Relaxed structures: ZrGeSi4N8

Biaxial strain was applied to ZrGeSi4N8 in the (001) plane. Positive strain is tensile. Indices refer to the conventional cell of the ordered crystal (Pm). The atoms and the rest of the lattice relaxed, so that the only stress is the imposed one.

ZrGeSi4N8 (Pm), -1.2% biaxial strain in the (001) plane, relaxed in PBE (VASP):
{"group": "Pm", "cell": {"a": 7.827, "b": 2.993, "c": 7.979, "beta": 117.56}, "sites": [["Ge", "1a", 0.5901, 0, 0.8289], ["N", "1a", 0.3005, 0, 0.9901], ["N", "1a", 0.325, 0, 0.6633], ["N", "1a", 0.7072, 0, 0.6681], ["N", "1a", 0.9739, 0, 0.2921], ["N", "1b", 0.0266, 0.5, 0.6913], ["N", "1b", 0.2958, 0.5, 0.3534], ["N", "1b", 0.6658, 0.5, 0.9895], ["N", "1b", 0.7002, 0.5, 0.3542], ["Si", "1a", 0.1601, 0, 0.7512], ["Si", "1a", 0.2285, 0, 0.4167], ["Si", "1b", 0.7766, 0.5, 0.5954], ["Si", "1b", 0.8387, 0.5, 0.2377], ["Zr", "1b", 0.411, 0.5, 0.1682]]}

ZrGeSi4N8 (Pm), -2.4% biaxial strain in the (001) plane, relaxed in PBE (VASP):
{"group": "Pm", "cell": {"a": 7.732, "b": 2.957, "c": 8.001, "beta": 116.91}, "sites": [["Ge", "1a", 0.5902, 0, 0.8305], ["N", "1a", 0.2939, 0, 0.9878], ["N", "1a", 0.3259, 0, 0.6652], ["N", "1a", 0.7036, 0, 0.6665], ["N", "1a", 0.9782, 0, 0.292], ["N", "1b", 0.0231, 0.5, 0.688], ["N", "1b", 0.3039, 0.5, 0.3581], ["N", "1b", 0.6658, 0.5, 0.992], ["N", "1b", 0.6998, 0.5, 0.3532], ["Si", "1a", 0.1574, 0, 0.7508], ["Si", "1a", 0.234, 0, 0.421], ["Si", "1b", 0.7721, 0.5, 0.5916], ["Si", "1b", 0.8411, 0.5, 0.238], ["Zr", "1b", 0.4108, 0.5, 0.1654]]}

ZrGeSi4N8 (Pm), -3.6% biaxial strain in the (001) plane, relaxed in PBE (VASP):
{"group": "Pm", "cell": {"a": 7.637, "b": 2.921, "c": 8.022, "beta": 116.27}, "sites": [["Ge", "1a", 0.5905, 0, 0.8319], ["N", "1a", 0.287, 0, 0.9858], ["N", "1a", 0.3268, 0, 0.6672], ["N", "1a", 0.7001, 0, 0.6647], ["N", "1a", 0.9826, 0, 0.292], ["N", "1b", 0.0197, 0.5, 0.6847], ["N", "1b", 0.3122, 0.5, 0.3628], ["N", "1b", 0.6661, 0.5, 0.9944], ["N", "1b", 0.6994, 0.5, 0.3519], ["Si", "1a", 0.1547, 0, 0.7505], ["Si", "1a", 0.2394, 0, 0.4253], ["Si", "1b", 0.7677, 0.5, 0.5876], ["Si", "1b", 0.8436, 0.5, 0.2381], ["Zr", "1b", 0.4102, 0.5, 0.1629]]}

ZrGeSi4N8 (Pm), -3.6% biaxial strain in the (001) plane, other dimensions held, relaxed in PBE (VASP):
{"group": "Pm", "cell": {"a": 7.637, "b": 2.921, "c": 7.894, "beta": 117.36}, "sites": [["Ge", "1a", 0.5901, 0, 0.8329], ["N", "1a", 0.2871, 0, 0.9851], ["N", "1a", 0.3263, 0, 0.6656], ["N", "1a", 0.704, 0, 0.6703], ["N", "1a", 0.9811, 0, 0.2913], ["N", "1b", 0.0205, 0.5, 0.6828], ["N", "1b", 0.3109, 0.5, 0.3609], ["N", "1b", 0.6634, 0.5, 0.9948], ["N", "1b", 0.7007, 0.5, 0.3538], ["Si", "1a", 0.154, 0, 0.7462], ["Si", "1a", 0.2382, 0, 0.4212], ["Si", "1b", 0.7691, 0.5, 0.5922], ["Si", "1b", 0.8434, 0.5, 0.2401], ["Zr", "1b", 0.411, 0.5, 0.1629]]}
